Relaxed structures: Ti3CN2

One point defect at a time was put into Ti3CN2: Ti vacancy (next to 6 N); B interstitial. The perfect cell has 24 atoms. Its lattice was held, and the atoms relaxed.

A neutral Ti vacancy (next to 6 N) in Ti3CN2 (P-3m1), 24-atom cell, relaxed in PBEsol (VASP):
{"group": "P-3m1", "cell": {"a": 5.99, "c": 7.339}, "sites": [["C", "1a", 0, 0, 0], ["C", "3e", 0, 0.5, 0], ["N", "2d", "1/3", "2/3", 0.6608], ["N", "6i", 0.1727, 0.3454, 0.3318], ["Ti", "2d", "1/3", "2/3", 0.1614], ["Ti", "3f", 0, 0.5, 0.5], ["Ti", "6i", 0.1637, 0.3274, 0.8272]]}

A neutral B interstitial in Ti3CN2 (P-3m1), 24-atom cell, relaxed in PBEsol (VASP):
{"group": "P3m1", "cell": {"a": 5.99, "c": 7.339}, "sites": [["B", "1a", 0, 0, 0.0339], ["C", "1b", "1/3", "2/3", 0.0019], ["C", "3d", 0.3071, 0.1535, 0.9983], ["N", "1a", 0, 0, 0.3487], ["N", "1c", "2/3", "1/3", 0.6643], ["N", "3d", 0.1709, 0.3417, 0.6568], ["N", "3d", 0.5011, 0.0022, 0.3366], ["Ti", "1a", 0, 0, 0.7711], ["Ti", "1b", "1/3", "2/3", 0.5075], ["Ti", "1c", "2/3", "1/3", 0.1682], ["Ti", "3d", 0.0012, 0.5006, 0.8375], ["Ti", "3d", 0.176, 0.3521, 0.1804], ["Ti", "3d", 0.3408, 0.1704, 0.4918]]}
